Relaxed structures: Mg2AlNbO6

The Mg and Al atoms of Mg2AlNbO6 were arranged in different patterns on the sites that they share. All patterns used one cell of 20 atoms with 6 of these sites, and the atoms and the lattice relaxed.

Mg2AlNbO6 (R3), R3 order with 46% unlike pairs, relaxed in PBE (GPAW):
{"group": "R3", "cell": {"a": 5.091, "c": 14.005}, "sites": [["Al", "3a", 0, 0, 0.8528], ["Mg", "3a", 0, 0, 0.3535], ["Mg", "3a", 0, 0, 0.6403], ["Nb", "3a", 0, 0, 0.1472], ["O", "9b", 0.0134, 0.7069, 0.7556], ["O", "9b", 0.0416, 0.3472, 0.9131]]}

Mg2AlNbO6 (R3), R3 order with 77% unlike pairs, relaxed in PBE (GPAW):
{"group": "R3", "cell": {"a": 5.114, "c": 27.536}, "sites": [["Al", "3a", 0, 0, 0.173], ["Al", "3a", 0, 0, 0.3228], ["Mg", "3a", 0, 0, 0.4314], ["Mg", "3a", 0, 0, 0.6772], ["Mg", "3a", 0, 0, 0.823], ["Mg", "3a", 0, 0, 0.932], ["Nb", "3a", 0, 0, 0.0722], ["Nb", "3a", 0, 0, 0.5736], ["O", "9b", 0.0017, 0.3312, 0.8747], ["O", "9b", 0.0448, 0.6975, 0.2913], ["O", "9b", 0.0485, 0.6707, 0.7925], ["O", "9b", 0.0487, 0.3546, 0.0397]]}

Mg2AlNbO6 (R3), R3 order with 54% unlike pairs, relaxed in PBE (GPAW):
{"group": "R3", "cell": {"a": 5.105, "c": 27.849}, "sites": [["Al", "3a", 0, 0, 0.5744], ["Al", "3a", 0, 0, 0.6792], ["Mg", "3a", 0, 0, 0.069], ["Mg", "3a", 0, 0, 0.1769], ["Mg", "3a", 0, 0, 0.3234], ["Mg", "3a", 0, 0, 0.8215], ["Nb", "3a", 0, 0, 0.4265], ["Nb", "3a", 0, 0, 0.9259], ["O", "9b", 0.0117, 0.3671, 0.7908], ["O", "9b", 0.0129, 0.6382, 0.0405], ["O", "9b", 0.0235, 0.3029, 0.6247], ["O", "9b", 0.038, 0.6898, 0.5451]]}

Mg2AlNbO6 (R3), R3 order with 23% unlike pairs, relaxed in PBE (GPAW):
{"group": "R3", "cell": {"a": 5.101, "c": 27.836}, "sites": [["Al", "3a", 0, 0, 0.325], ["Al", "3a", 0, 0, 0.6742], ["Mg", "3a", 0, 0, 0.1774], ["Mg", "3a", 0, 0, 0.4263], ["Mg", "3a", 0, 0, 0.8226], ["Mg", "3a", 0, 0, 0.9336], ["Nb", "3a", 0, 0, 0.0765], ["Nb", "3a", 0, 0, 0.5721], ["O", "9b", 0.0015, 0.3145, 0.3715], ["O", "9b", 0.032, 0.3467, 0.5434], ["O", "9b", 0.0399, 0.6729, 0.7881], ["O", "9b", 0.0515, 0.6959, 0.2945]]}
